Relaxed structures: Hf2ZrPd9

One point defect at a time was put into Hf2ZrPd9: Hf vacancy; Zr-on-Hf antisite; H interstitial. The perfect cell has 24 atoms. Its lattice was held, and the atoms relaxed.

Hf2ZrPd9 (P4/mmm), relaxed in r2SCAN:
{"group": "P4/mmm", "cell": {"a": 3.987, "c": 11.958}, "sites": [["Hf", "2g", 0, 0, 0.3335], ["Pd", "1c", 0.5, 0.5, 0], ["Pd", "2e", 0, 0.5, 0.5], ["Pd", "2h", 0.5, 0.5, 0.334], ["Pd", "4i", 0, 0.5, 0.1678], ["Zr", "1a", 0, 0, 0]]}

Hf2ZrPd9 (P4/mmm), relaxed in PBEsol:
{"group": "P4/mmm", "cell": {"a": 3.96, "c": 11.882}, "sites": [["Hf", "2g", 0, 0, 0.3334], ["Pd", "1c", 0.5, 0.5, 0], ["Pd", "2e", 0, 0.5, 0.5], ["Pd", "2h", 0.5, 0.5, 0.3338], ["Pd", "4i", 0, 0.5, 0.1675], ["Zr", "1a", 0, 0, 0]]}

A neutral Hf vacancy in Hf2ZrPd9 (P4/mmm), 24-atom cell, relaxed in r2SCAN:
{"group": "I4mm", "cell": {"a": 5.639, "c": 23.916}, "sites": [["Hf", "2a", 0, 0, 0.3321], ["Hf", "2a", 0, 0, 0.667], ["Hf", "2a", 0, 0, 0.8271], ["Pd", "4b", 0, 0.5, 0.1669], ["Pd", "4b", 0, 0.5, 0.3332], ["Pd", "4b", 0, 0.5, 0.4998], ["Pd", "8c", 0.2481, 0.2481, 0.0847], ["Pd", "8c", 0.2484, 0.2484, 0.2493], ["Pd", "8c", 0.2499, 0.2499, 0.916], ["Zr", "2a", 0, 0, 0.001], ["Zr", "2a", 0, 0, 0.5063]]}

A neutral Hf vacancy in Hf2ZrPd9 (P4/mmm), 24-atom cell, relaxed in PBEsol:
{"group": "I4mm", "cell": {"a": 5.601, "c": 23.764}, "sites": [["Hf", "2a", 0, 0, 0.3321], ["Hf", "2a", 0, 0, 0.6669], ["Hf", "2a", 0, 0, 0.8277], ["Pd", "4b", 0, 0.5, 0.1668], ["Pd", "4b", 0, 0.5, 0.3332], ["Pd", "4b", 0, 0.5, 0.4999], ["Pd", "8c", 0.2481, 0.2481, 0.0847], ["Pd", "8c", 0.2482, 0.2482, 0.2491], ["Pd", "8c", 0.2499, 0.2499, 0.9162], ["Zr", "2a", 0, 0, 0.0011], ["Zr", "2a", 0, 0, 0.5056]]}

A neutral Zr-on-Hf antisite in Hf2ZrPd9 (P4/mmm), 24-atom cell, relaxed in r2SCAN:
{"group": "I4mm", "cell": {"a": 5.639, "c": 23.916}, "sites": [["Hf", "2a", 0, 0, 0.3331], ["Hf", "2a", 0, 0, 0.6668], ["Hf", "2a", 0, 0, 0.8334], ["Pd", "4b", 0, 0.5, 0.167], ["Pd", "4b", 0, 0.5, 0.3332], ["Pd", "4b", 0, 0.5, 0.4998], ["Pd", "8c", 0.2495, 0.2495, 0.7503], ["Pd", "8c", 0.2496, 0.2496, 0.5836], ["Pd", "8c", 0.25, 0.25, 0.4161], ["Zr", "2a", 0, 0, 0.0001], ["Zr", "2a", 0, 0, 0.1668], ["Zr", "2a", 0, 0, 0.4998]]}

A neutral Zr-on-Hf antisite in Hf2ZrPd9 (P4/mmm), 24-atom cell, relaxed in PBEsol:
{"group": "I4mm", "cell": {"a": 5.601, "c": 23.764}, "sites": [["Hf", "2a", 0, 0, 0.3332], ["Hf", "2a", 0, 0, 0.6667], ["Hf", "2a", 0, 0, 0.8334], ["Pd", "4b", 0, 0.5, 0.1669], ["Pd", "4b", 0, 0.5, 0.3332], ["Pd", "4b", 0, 0.5, 0.4999], ["Pd", "8c", 0.2497, 0.2497, 0.7502], ["Pd", "8c", 0.2497, 0.2497, 0.5835], ["Pd", "8c", 0.25, 0.25, 0.4162], ["Zr", "2a", 0, 0, 0.0001], ["Zr", "2a", 0, 0, 0.1667], ["Zr", "2a", 0, 0, 0.4999]]}

A neutral H interstitial in Hf2ZrPd9 (P4/mmm), 24-atom cell, relaxed in r2SCAN:
{"group": "Fmmm", "cell": {"a": 7.975, "b": 7.975, "c": 23.916}, "sites": [["H", "4a", 0, 0, 0], ["Hf", "16m", 0, 0.248, 0.1671], ["Pd", "8f", 0.25, 0.25, 0.25], ["Pd", "8g", 0.2498, 0, 0.5], ["Pd", "8i", 0, 0, 0.0856], ["Pd", "8i", 0, 0, 0.25], ["Pd", "8i", 0, 0, 0.4146], ["Pd", "16j", 0.25, 0.25, 0.0847], ["Pd", "16n", 0.2489, 0, 0.3325], ["Zr", "8h", 0, 0.2365, 0.5]]}

A neutral H interstitial in Hf2ZrPd9 (P4/mmm), 24-atom cell, relaxed in PBEsol:
{"group": "Fmmm", "cell": {"a": 7.921, "b": 7.921, "c": 23.764}, "sites": [["H", "4a", 0, 0, 0], ["Hf", "16m", 0, 0.2482, 0.1671], ["Pd", "8f", 0.25, 0.25, 0.25], ["Pd", "8g", 0.2497, 0, 0], ["Pd", "8i", 0, 0, 0.0852], ["Pd", "8i", 0, 0, 0.2501], ["Pd", "8i", 0, 0, 0.4148], ["Pd", "16j", 0.25, 0.25, 0.0845], ["Pd", "16n", 0.2491, 0, 0.3326], ["Zr", "8h", 0, 0.2364, 0.5]]}
